Crystal record: In3Se4 (P-43m)

The starting structure is a calculated one from the Alexandria database (agm005533855).

How was it computed?
Our DFT code relaxed the cell in PBEsol, with our DFT code's soft PAW datasets, plane waves to 420 eV, Gaussian smearing of 0.1 eV. A copy was also relaxed with the machine-learned potential SevenNet-l3i5, r2SCAN (our DFT code) and the hybrid HSE06 (our DFT code).

Computing times, on virtual CPUs of a shared AMD EPYC server
Method | k-points | One run
PBEsol (our DFT code) | 6×6×6 | 33 s on 1 CPU
mBEEF (VASP) | 6×6×6 | not given
r2SCAN (our DFT code) | 6×6×6 | 22 s on 1 CPU
HSE06 (our DFT code) | 6×6×6 | 42 s on 8 CPUs
SevenNet-l3i5 | n/a | under 1 s on 1 CPU
One run is the wall time to compute the 7-atom cell from scratch, at fixed geometry with those k-points, plus any analysis of its bands, orbitals and charges, which differs between methods.

HSE06 tends to make a metal's bands too wide and its moments too large, so a GGA is often nearer to measurement. The density of states is a broadened average over interpolated bands, and can be 20% or more from the value at the Fermi level itself.

Where are the atoms?
data_In3Se4
_symmetry_space_group_name_H-M 'P-43m'
_symmetry_Int_Tables_number 215
_cell_length_a 5.951
_cell_length_b 5.951
_cell_length_c 5.951
_cell_angle_alpha 90
_cell_angle_beta 90
_cell_angle_gamma 90
loop_
_atom_site_label
_atom_site_fract_x
_atom_site_fract_y
_atom_site_fract_z
Se1 0.2294 0.2294 0.2294
In1 0 0.5 0.5

What does the calculation predict?
Property | PBEsol | SevenNet-l3i5 | r2SCAN | HSE06
Formation energy (eV/atom) | −0.420 | −0.511 | −0.595 | −0.541
Bulk modulus (GPa) | 25 | 19 | 28 | 27
Density of states within 0.4 eV of E_F (states/eV per atom) | 0.35 | n/a | 0.33 | 0.28
Shear modulus (GPa) | 4 | 9 | 3 | 1

What is known of its stability?
At 0 K, PBEsol finds no imaginary vibration at the zone centre.